La2PbZrO6 (R-3)

This crystal was modelled from La2PbTiO6 (R-3; itself made from MgLa2TiO6 by substitution) by replacing Ti by Zr.

Structure relaxed by PBE in the program Quantum ESPRESSO. Also run on that structure: PBEsol (VASP). Relaxed separately: the machine-learned potential SevenNet-l3i5.

Computing times, on virtual CPUs of a shared server
Method | k-points | One run
PBE (Quantum ESPRESSO) | 5×5×5 | 3.8 min on 8 CPUs
PBEsol (VASP) | 5×5×5 | not given
SevenNet-l3i5 | n/a | under 1 s on 1 CPU
One run is the wall time to compute the 10-atom cell from scratch, at fixed geometry with those k-points, plus any analysis of its bands, orbitals and charges, which differs between methods.

Spin-orbit coupling is left out of the properties listed below, though the crystal holds Pb.

data_La2PbZrO6
_symmetry_space_group_name_H-M 'R-3'
_symmetry_Int_Tables_number 148
_cell_length_a 6.224
_cell_length_b 6.224
_cell_length_c 15.032
_cell_angle_alpha 90
_cell_angle_beta 90
_cell_angle_gamma 120
loop_
_atom_site_label
_atom_site_fract_x
_atom_site_fract_y
_atom_site_fract_z
O1 0.2645 0.272 0.0874
Zr1 0 0 0
La1 0 0 0.2207
Pb1 0 0 0.5

La has 6 O at 2.37 to 2.61 Å; Zr has 6 O at 2.13 Å; Pb has 6 O at 2.57 Å.

At 0 K, SevenNet-l3i5 finds no imaginary vibration in a supercell of 80 atoms.

Property | Method and value
Band gap (eV) | PBE gives 2.59, PBEsol gives 2.53
Formation energy (eV/atom) | PBE gives −2.845, SevenNet-l3i5 gives −2.870
Volume per atom (Å³) | PBE gives 16.81, SevenNet-l3i5 gives 16.97
Bulk modulus (GPa) | SevenNet-l3i5 gives 87
Harmonic-mean electron mass (m_e) | PBEsol gives 2.222
Harmonic-mean hole mass (m_e) | PBEsol gives 0.91

In PBE the gap is indirect; the valence edge is mainly O p and Pb s; the conduction edge is mainly Pb p and La d.